Sn2Zn2SeTe3 (I4/mmm)

This crystal was modelled from Sn2Ge2SeTe3 (I4/mmm; itself made from GeTe by substitution) by replacing Ge by Zn.

The geometry is from r2SCAN (VASP, 500 eV cutoff) under symmetry constraints. Values from PBEsol (VASP) and the machine-learned potential PET-OMAD-S follow a separate relaxation.

Computing times, on virtual CPUs of a shared Intel Xeon server
Method | k-points | One run
r2SCAN (VASP) | 8×8×8 | 4.9 min on 16 CPUs
PBEsol (VASP) | 8×8×8 | 3.3 min on 2 CPUs
PET-OMAD-S | n/a | under 1 s on 1 CPU
One run is the wall time to compute the 8-atom cell from scratch, at fixed geometry with those k-points, plus any analysis of its bands, orbitals and charges, which differs between methods.

A machine-learned potential finds that this structure, once disturbed, distorts and gains at least 70 meV per atom. The density of states is a broadened average over interpolated bands, and can be 20% or more from the value at the Fermi level itself.

Tetragonal, I4/mmm (No. 139), with a = 5.935 Å, c = 12.141 Å
Zn 4e (0, 0, 0.2346)
Se 2a (0, 0, 0)
Sn 4c (0, 1/2, 0)
Te 4d (0, 1/2, 1/4), 2b (0, 0, 1/2)

Property | r2SCAN | PBEsol | PET-OMAD-S
Formation energy (eV/atom) | −0.235 | −0.212 | −0.226
Volume per atom (Å³) | 26.73 | 25.85 | 25.71
Bulk modulus (GPa) | n/a | n/a | 54
Density of states at E_F (states/eV per atom) | 0.26 | 0.30 | n/a

It has no band gap in r2SCAN.

At 0 K, PET-OMAD-S finds it unstable, with imaginary vibration at the zone centre (down to 61i cm⁻¹).